CsNaSe (P-6m2)

This crystal was derived from CsNaS (P-6m2) by replacing S by Se.

VASP relaxed the cell in HSE06, with PBE PAW potentials (Na_pv, Se, Cs_sv), a 450 eV cutoff, Gaussian smearing of 0.02 eV, 25% exact exchange screened at 0.2 1/Å. That geometry also served for RPA@r2SCAN (VASP). A copy was also relaxed with r2SCAN (VASP).

Computing times, on virtual CPUs of a shared Intel Xeon server
Method | k-points | One run
HSE06 (VASP) | 7×7×6 | not given
r2SCAN (VASP) | 7×7×6 | not given
SCAN (GPAW) | 7×7×6 | 63 s on 2 CPUs
DD-PBE0 (VASP) | 4×4×3 | not given
RPA@r2SCAN (VASP) | n/a | not given
One run is the wall time to compute the 3-atom cell from scratch, at fixed geometry with those k-points, plus any analysis of its bands, orbitals and charges, which differs between methods. One run of DD-PBE0 (VASP) leaves out the run for its permittivity. The RPA's time for a cell covers about twenty starts of its program, on the primitive cell and several k-meshes, which count as one run.

The RPA's numerical error is about 5 meV per atom in a crystal with a clear gap and 15 in one without, or at times three times that, so it doesn't resolve smaller differences.

data_CsNaSe
_symmetry_space_group_name_H-M 'P-6m2'
_symmetry_Int_Tables_number 187
_cell_length_a 4.895
_cell_length_b 4.895
_cell_length_c 5.244
_cell_angle_alpha 90
_cell_angle_beta 90
_cell_angle_gamma 120
loop_
_atom_site_label
_atom_site_fract_x
_atom_site_fract_y
_atom_site_fract_z
Na1 0.3333 0.6667 0.5
Se1 0.6667 0.3333 0.5
Cs1 0 0 0

Property | Method and value
Band gap (eV) | HSE06 gives 2.56, r2SCAN gives 2.16
Formation energy (eV/atom) | HSE06 gives −1.130, r2SCAN gives −1.235, RPA@r2SCAN gives −1.263
Volume per atom (Å³) | HSE06 gives 36.27, r2SCAN gives 36.09
Harmonic-mean electron mass (m_e) | r2SCAN gives 0.289
Harmonic-mean hole mass (m_e) | r2SCAN gives 0.82

In HSE06 the gap is direct; the valence edge is mainly Se p; the conduction edge is mainly Se s, Cs s and Na s.

At 0 K, PBEsol in the program Quantum ESPRESSO finds no imaginary vibration at the zone centre.